Relaxed structures: PtNiSi2

Films of PtNiSi2 with (100) faces were cut to different thicknesses. Each has the bulk's composition, and bare surfaces. Indices refer to the conventional cell of the ordered crystal (Pmn21). The in-plane lattice was held at the bulk's, and all atoms relaxed.

PtNiSi2 (Pmn21), relaxed in LDA (VASP):
{"group": "Pmn2_1", "cell": {"a": 3.474, "b": 5.322, "c": 5.741}, "sites": [["Ni", "2a", 0, 0.2534, 0.6931], ["Pt", "2a", 0, 0.7584, 0.8147], ["Si", "2a", 0, 0.4281, 0.0809], ["Si", "2a", 0, 0.9215, 0.4113]]}

The (100) surface of PtNiSi2 (Pmn21), 3.5 Å film, relaxed in LDA (VASP):
8
Lattice="5.3217 0 0 0 5.7413 0 0 0 14.737" pbc="T T F"
Si 2.661 0 6.087
Si 0 2.871 6.087
Pt 1.33 1.435 7.368
Ni 3.991 1.435 7.369
Ni 1.33 4.306 7.368
Pt 3.991 4.306 7.369
Si 0 0 8.65
Si 2.661 2.871 8.65

The (100) surface of PtNiSi2 (Pmn21), 5.2 Å film, relaxed in LDA (VASP):
12
Lattice="5.3217 0 0 0 5.7413 0 0 0 16.474" pbc="T T F"
Si 3.111 5.436 6.548
Pt 1.24 1.075 6.573
Si 0.382 3.288 6.618
Ni 3.961 1.748 6.81
Si 5.005 0.42 8.237
Si 2.263 2.381 8.237
Pt 3.987 3.961 8.237
Ni 1.365 4.593 8.237
Ni 3.961 1.748 9.664
Pt 1.24 1.075 9.901
Si 0.382 3.288 9.856
Si 3.111 5.436 9.926

The (100) surface of PtNiSi2 (Pmn21), 6.9 Å film, relaxed in LDA (VASP):
16
Lattice="5.3217 0 0 0 5.7413 0 0 0 18.211" pbc="T T F"
Si 3.129 5.434 6.492
Pt 1.249 1.067 6.595
Si 0.445 3.305 6.564
Ni 3.981 1.744 6.78
Si 2.289 2.378 8.229
Pt 4.012 3.966 8.164
Si 4.985 0.471 8.284
Ni 1.357 4.6 8.268
Ni 3.965 1.729 9.943
Si 0.336 3.342 9.927
Pt 1.31 1.096 10.047
Si 3.033 5.249 9.982
Ni 1.341 4.615 11.431
Si 4.876 0.435 11.647
Pt 4.073 3.938 11.616
Si 2.193 2.563 11.718
